Magnetic moments of Cr3BGe (I4/mcm)

The starting structure is that of Mn3GeC (I4/mcm), with Mn replaced by Cr, and C replaced by B.

Method
VASP relaxed the atoms and the lattice in PBE, with PBE PAW potentials (B, Cr_pv, Ge_d), a 520 eV cutoff, Gaussian smearing of 0.1 eV and 5×5×3 k-points along the computed cell's own vectors. The spins are collinear and spin–orbit coupling is left out, so no moment has an orbital part. An atom's moment is the part within a sphere round it, so the atoms' moments needn't add up to the cell's. In a test, such moments on V to Ni lay typically 0.2 to 0.4 μB from measured ordered moments. In a test, a search of spin orders like the one below ended with antiparallel spins for three in four known antiferromagnets, and with parallel ones for seven in eight ferromagnets.

Computing times, on virtual CPUs of a shared Intel Xeon server
Method | k-points | Work | Runs | Total CPU time
PBE (VASP) | 5×5×3 | 1 cell of 20 atoms, relaxed | 8 | 84 min
A total includes any relaxation, mostly from another method's geometry, and further runs for band edges, spin states, other properties or references, whose cells and meshes can differ.

The PBE formation energy is against the pure elements, each relaxed by the same method, and has no fitted corrections. In a test on known compounds, such values lay typically 0.05 eV per atom from measured enthalpies, and over 0.18 in one case of ten.

Structure
The crystal is tetragonal (I4/mcm). Its 20-atom cell in extended XYZ format, in Å:
20
Lattice="0 5.324 0 -5.324 0 0 0 0 8.5058" pbc="T T T"
B 0 0 4.253
B 0 0 0
B -2.662 2.662 0
B -2.662 2.662 4.253
Cr -4.478 1.816 0
Cr -1.816 0.846 0
Cr -3.508 0.846 4.253
Cr 0 0 6.379
Cr -0.846 1.816 4.253
Cr 0 0 2.126
Cr -1.816 4.478 4.253
Cr -4.478 3.508 4.253
Cr -0.846 3.508 0
Cr -2.662 2.662 2.126
Cr -3.508 4.478 0
Cr -2.662 2.662 6.379
Ge 0 2.662 2.126
Ge -2.662 0 2.126
Ge -2.662 0 6.379
Ge 0 2.662 6.379

Spin moments in μB, in the same order of atoms:
PBE: 0.00 0.00 0.00 0.00 0.00 0.00 0.00 2.12 0.00 −2.12 0.00 0.00 0.00 −2.12 0.00 2.12 0.05 0.05 −0.05 −0.05

Results
Net spin moment of the 20-atom cell: PBE gives 0.00 μB
Formation energy: PBE gives 0.046 eV/atom
Volume: PBE gives 12.05 Å³ per atom

In PBE the state given has antiparallel spins that cancel, and no gap or one of under 0.1 eV. Its spins started with sizes of 3 μB on some of the Cr. The cell was doubled to hold this order. The crystal was first relaxed from a start with parallel spins, and two other patterns of signs were then tried at that geometry. The lower lay 36 meV per atom of Cr below the first state, so it was relaxed in its turn and is the one given. The first had parallel spins, with a net moment of 7.23 μB for this cell. An order that wasn't tried may lie lower. The relaxation kept the symmetry of the atoms and their starting spins. Any distortions of under 0.02 Å were then averaged out.

As the formation energy is positive, the crystal is unstable against its elements in this method.